Relaxed structures: CoAl

In CoAl, one Co atom in 16 was replaced by Zn or Rh. All runs used one cell of 32 atoms, in which the atoms and the lattice relaxed.

Zn substituting for Co in CoAl (Pm-3m), 1 in 16, relaxed in r2SCAN (VASP):
{"group": "Fm-3m", "cell": {"a": 11.343}, "sites": [["Al", "32f", 0.1239, 0.1239, 0.3761], ["Al", "32f", 0.1277, 0.1277, 0.1277], ["Co", "4b", 0, 0, 0.5], ["Co", "8c", 0.25, 0.25, 0.25], ["Co", "24d", 0, 0.25, 0.25], ["Co", "24e", 0, 0, 0.25], ["Zn", "4a", 0, 0, 0]]}

Zn substituting for Co in CoAl (Pm-3m), 1 in 16, relaxed in PBEsol (VASP):
{"group": "Fm-3m", "cell": {"a": 11.348}, "sites": [["Al", "32f", 0.1239, 0.1239, 0.3761], ["Al", "32f", 0.128, 0.128, 0.128], ["Co", "4b", 0, 0, 0.5], ["Co", "8c", 0.25, 0.25, 0.25], ["Co", "24d", 0, 0.25, 0.25], ["Co", "24e", 0, 0, 0.2494], ["Zn", "4a", 0, 0, 0]]}

Rh substituting for Co in CoAl (Pm-3m), 1 in 16, relaxed in r2SCAN (VASP):
{"group": "Fm-3m", "cell": {"a": 11.332}, "sites": [["Al", "32f", 0.1246, 0.1246, 0.3754], ["Al", "32f", 0.1271, 0.1271, 0.1271], ["Co", "4b", 0, 0, 0.5], ["Co", "8c", 0.25, 0.25, 0.25], ["Co", "24d", 0, 0.25, 0.25], ["Co", "24e", 0, 0, 0.2508], ["Rh", "4a", 0, 0, 0]]}

Rh substituting for Co in CoAl (Pm-3m), 1 in 16, relaxed in PBEsol (VASP):
{"group": "Fm-3m", "cell": {"a": 11.334}, "sites": [["Al", "32f", 0.1246, 0.1246, 0.3754], ["Al", "32f", 0.1271, 0.1271, 0.1271], ["Co", "4b", 0, 0, 0.5], ["Co", "8c", 0.25, 0.25, 0.25], ["Co", "24d", 0, 0.25, 0.25], ["Co", "24e", 0, 0, 0.2506], ["Rh", "4a", 0, 0, 0]]}
